ScB5N6 (P-6m2)

This crystal was modelled from AlB5N6 (P-6m2; itself made from BN by substitution) by replacing Al by Sc.

PBE+D3(BJ): plane-wave DFT (VASP), gave the structure

Computing times, on virtual CPUs of a shared server
Method | k-points | One run
PBE+D3(BJ) (VASP) | 14×14×2 | 3 min on 1 CPU
One run is the wall time to compute the 12-atom cell from scratch, at fixed geometry with those k-points, plus any analysis of its bands, orbitals and charges, which differs between methods.

A machine-learned potential finds that this structure, once disturbed, distorts and gains at least 1121 meV per atom. The density of states is a broadened average over interpolated bands, and can be 20% or more from the value at the Fermi level itself.

{"space_group": "P-6m2 (No. 187)", "abc_angstrom": [2.748, 2.748, 18.689], "angles": [90, 90, 120], "sites": [["B", "2g", 0, 0, 0.1577], ["B", "1b", 0, 0, 0.5], ["B", "2g", 0, 0, 0.3203], ["N", "1e", 0.6667, 0.3333, 0], ["N", "2h", 0.3333, 0.6667, 0.1553], ["N", "2i", 0.6667, 0.3333, 0.3205], ["N", "1d", 0.3333, 0.6667, 0.5], ["Sc", "1a", 0, 0, 0]]}

Property | PBE+D3(BJ)
Formation energy (eV/atom) | −0.103
Volume per atom (Å³) | 10.18
Density of states within 0.4 eV of E_F (states/eV per atom) | 0.12

It has no band gap in PBE+D3(BJ), and the states at the Fermi level are mainly B p and N p. The tight-binding model GFN1-xTB has no result, as it failed a test of convergence.